Relaxed structures: CdHg2S3

Films of CdHg2S3 with (010) faces were cut to different thicknesses. Each has the bulk's composition, and bare surfaces. Indices refer to the conventional cell of the ordered crystal (Cc). On the cubic axes of the simpler crystal in which Cd and Hg aren't told apart, (010) is of the type {110}. The in-plane lattice was held at the bulk's, and all atoms relaxed.

CdHg2S3 (Cc), relaxed in HSE06:
{"group": "Cc", "cell": {"a": 7.238, "b": 12.535, "c": 7.243, "beta": 109.51}, "sites": [["Cd", "4a", 0.0007, 0.4166, 0.001], ["Hg", "4a", 0.0004, 0.2506, 0.5003], ["Hg", "4a", 0.4998, 0.4169, 0.5004], ["S", "4a", 0.1241, 0.4178, 0.3742], ["S", "4a", 0.1245, 0.2506, 0.8759], ["S", "4a", 0.1268, 0.0836, 0.3761]]}

The (010) surface of CdHg2S3 (Cc), 6.2 Å film, relaxed in HSE06:
12
Lattice="7.2419 -0.0033 0 -2.4141 6.8183 0 0 0 17.1793" pbc="T T F"
S 2.406 0.916 6.372
S 4.766 4.249 6.372
Hg -2.147 6.636 6.824
Cd 2.537 3.326 6.919
S 5.911 0.939 8.521
Hg 3.443 0.127 8.59
Hg 5.857 3.535 8.59
S 1.083 4.35 8.658
Cd -2.291 6.736 10.261
Hg 2.681 3.225 10.356
S 2.352 0.842 10.807
S 4.82 4.324 10.808

The (010) surface of CdHg2S3 (Cc), 6.2 Å film, relaxed in PBEsol:
12
Lattice="7.181 -0.004 0 -2.3946 6.7636 0 0 0 17.1793" pbc="T T F"
S 2.394 0.9 6.365
S 4.737 4.209 6.365
Hg -2.135 6.585 6.881
Cd 2.539 3.281 6.967
S 5.848 0.941 8.53
Hg 3.388 0.144 8.59
Hg 5.782 3.524 8.59
S 1.06 4.324 8.649
Cd -2.249 6.665 10.213
Hg 2.653 3.202 10.298
S 2.344 0.829 10.814
S 4.787 4.28 10.815

The (010) surface of CdHg2S3 (Cc), 6.2 Å film, relaxed in r2SCAN:
12
Lattice="7.2433 -0.0044 0 -2.4156 6.8272 0 0 0 17.1793" pbc="T T F"
S 2.417 0.933 6.355
S 4.755 4.238 6.355
Hg -2.116 6.619 6.816
Cd 2.528 3.334 6.967
S 5.904 0.947 8.49
Hg 3.427 0.139 8.59
Hg 5.841 3.551 8.59
S 1.074 4.362 8.689
Cd -2.301 6.75 10.213
Hg 2.714 3.203 10.364
S 2.342 0.827 10.824
S 4.831 4.345 10.824

The (010) surface of CdHg2S3 (Cc), 12.4 Å film, relaxed in HSE06:
24
Lattice="7.2419 -0.0033 0 -2.4141 6.8183 0 0 0 23.3959" pbc="T T F"
S 2.4 0.893 6.321
S 4.78 4.269 6.3
Cd 2.63 3.262 7.007
Hg -2.14 6.631 6.958
Hg 5.998 3.432 8.329
Hg 3.573 0.04 8.373
S 5.983 0.889 8.631
S 1.132 4.314 8.67
S 4.769 4.31 10.548
S 2.363 0.88 10.592
Cd 7.199 0.041 10.753
Hg 2.385 3.422 10.848
Hg 6.006 3.42 12.548
Cd 3.578 0.042 12.643
S 5.984 0.878 12.804
S 1.148 4.311 12.848
S 4.753 4.313 14.726
S 2.362 0.89 14.765
Hg 7.194 0.039 15.023
Hg 2.377 3.434 15.067
Cd -0.991 3.264 16.389
Hg 1.481 6.629 16.438
S 6.021 0.891 17.075
S 1.159 4.271 17.095

The (010) surface of CdHg2S3 (Cc), 12.4 Å film, relaxed in PBEsol:
24
Lattice="7.181 -0.004 0 -2.3946 6.7636 0 0 0 23.3959" pbc="T T F"
S 4.733 4.233 6.327
S 2.381 0.889 6.351
Hg -2.116 6.571 7.039
Cd 2.624 3.222 7.101
Hg 3.538 0.042 8.396
Hg 5.941 3.41 8.35
S 5.928 0.887 8.682
S 1.116 4.283 8.721
S 4.728 4.279 10.543
S 2.343 0.87 10.596
Cd 7.142 0.038 10.772
Hg 2.365 3.393 10.866
Hg 5.956 3.391 12.53
Cd 3.552 0.04 12.624
S 5.934 0.868 12.8
S 1.137 4.281 12.852
S 2.337 0.889 14.714
S 4.706 4.281 14.675
Hg 7.129 0.04 15
Hg 2.35 3.412 15.045
Cd -0.966 3.224 16.295
Hg 1.475 6.569 16.356
S 5.971 0.887 17.045
S 1.143 4.235 17.069

The (010) surface of CdHg2S3 (Cc), 12.4 Å film, relaxed in r2SCAN:
24
Lattice="7.2433 -0.0044 0 -2.4156 6.8272 0 0 0 23.3959" pbc="T T F"
S 2.386 0.913 6.315
S 4.753 4.286 6.28
Hg -2.143 6.639 7.007
Cd 2.641 3.259 7.089
Hg 3.58 0.019 8.332
Hg -1.212 3.437 8.255
S 5.975 0.9 8.666
S 1.128 4.321 8.729
S 4.753 4.326 10.5
S 2.357 0.881 10.577
Cd 7.203 0.037 10.783
Hg 2.408 3.404 10.952
Hg 6.03 3.402 12.444
Cd 3.582 0.039 12.613
S 5.979 0.878 12.819
S 1.131 4.328 12.896
S 2.354 0.903 14.73
S 4.75 4.319 14.667
Hg 7.202 0.016 15.064
Hg 2.41 3.435 15.14
Cd -0.98 3.261 16.306
Hg 1.479 6.636 16.388
S 6.008 0.911 17.081
S 1.131 4.288 17.116

The (010) surface of CdHg2S3 (Cc), 18.6 Å film, relaxed in HSE06:
36
Lattice="7.2419 -0.0033 0 -2.4141 6.8183 0 0 0 29.6125" pbc="T T F"
S 2.431 0.871 6.296
S 4.814 4.242 6.284
Hg -2.112 6.609 6.909
Cd 2.649 3.247 6.951
Hg 3.584 0.041 8.378
Hg 5.995 3.424 8.354
S 6.006 0.871 8.578
S 1.15 4.302 8.612
S 2.392 0.858 10.594
S 4.807 4.286 10.567
Cd 7.223 0.022 10.679
Hg 2.409 3.408 10.739
Cd 3.579 0.041 12.694
S 5.985 0.879 12.713
Hg 5.973 3.447 12.672
S 1.156 4.307 12.747
Hg 7.213 0.024 14.789
S 2.389 0.872 14.8
Hg 2.385 3.434 14.823
S 4.803 4.279 14.812
Hg 3.559 0.04 16.941
S 5.984 0.896 16.865
Cd 5.993 3.448 16.918
S 1.157 4.29 16.899
Hg 7.237 -0.002 18.874
Cd 2.395 3.433 18.933
S 2.393 0.879 19.045
S 4.806 4.266 19.019
S 5.978 0.891 21.001
S 1.178 4.282 21.034
Hg 5.998 3.449 21.235
Hg 3.581 0.017 21.259
Hg 2.716 3.199 22.704
Cd -2.179 6.658 22.662
S 2.4 0.834 23.328
S 4.845 4.279 23.316

The (010) surface of CdHg2S3 (Cc), 18.6 Å film, relaxed in PBEsol:
36
Lattice="7.181 -0.004 0 -2.3946 6.7636 0 0 0 29.6125" pbc="T T F"
S 4.77 4.205 6.336
S 2.414 0.866 6.352
Hg -2.088 6.551 7.016
Cd 2.644 3.207 7.069
Hg 3.544 0.046 8.432
Hg 5.933 3.404 8.405
S 5.948 0.87 8.652
S 1.131 4.272 8.682
S 2.369 0.848 10.632
S 4.767 4.255 10.599
Cd 7.164 0.02 10.721
Hg 2.389 3.381 10.779
Cd 3.549 0.039 12.71
S 5.931 0.871 12.73
Hg 5.926 3.419 12.689
S 1.146 4.277 12.773
Hg 7.157 0.018 14.785
S 2.374 0.861 14.796
Hg 2.369 3.402 14.827
S 4.767 4.241 14.816
S 5.934 0.893 16.839
Hg 3.533 0.039 16.924
Cd 5.942 3.419 16.903
S 1.143 4.255 16.883
Hg 7.177 -0.003 18.834
Cd 2.376 3.403 18.892
S 2.374 0.876 19.013
S 4.763 4.228 18.981
S 5.919 0.888 20.931
S 1.16 4.253 20.961
Hg 3.54 0.024 21.207
Hg 5.938 3.426 21.18
Cd -2.144 6.591 22.543
Hg 2.7 3.167 22.597
S 2.377 0.825 23.276
S 4.807 4.245 23.261

The (010) surface of CdHg2S3 (Cc), 18.6 Å film, relaxed in r2SCAN:
36
Lattice="7.2433 -0.0044 0 -2.4156 6.8272 0 0 0 29.6125" pbc="T T F"
S 2.43 0.879 6.282
S 4.805 4.248 6.264
Hg -2.108 6.612 6.94
Cd 2.662 3.241 7.002
Hg 6 3.432 8.323
Hg 3.579 0.037 8.359
S 6.002 0.877 8.595
S 1.148 4.309 8.637
S 4.806 4.299 10.55
S 2.39 0.852 10.593
Cd 7.225 0.021 10.686
Hg 2.418 3.4 10.776
Cd 3.579 0.04 12.691
S 5.98 0.883 12.708
Hg 5.968 3.456 12.655
S 1.151 4.32 12.763
Hg 7.22 0.018 14.777
S 2.395 0.87 14.797
Hg 2.39 3.434 14.835
S 4.809 4.281 14.815
S 5.981 0.905 16.849
Cd 5.993 3.452 16.922
S 1.15 4.299 16.905
Hg 3.554 0.045 16.958
Hg -2.411 6.816 18.836
Cd 2.395 3.437 18.927
S 4.803 4.264 19.02
S 2.392 0.888 19.062
S 5.977 0.893 20.976
S 1.172 4.293 21.017
Hg 3.586 0.02 21.289
Hg 5.992 3.448 21.253
Cd -2.167 6.657 22.611
Hg 2.721 3.196 22.672
S 2.391 0.836 23.349
S 4.844 4.291 23.33
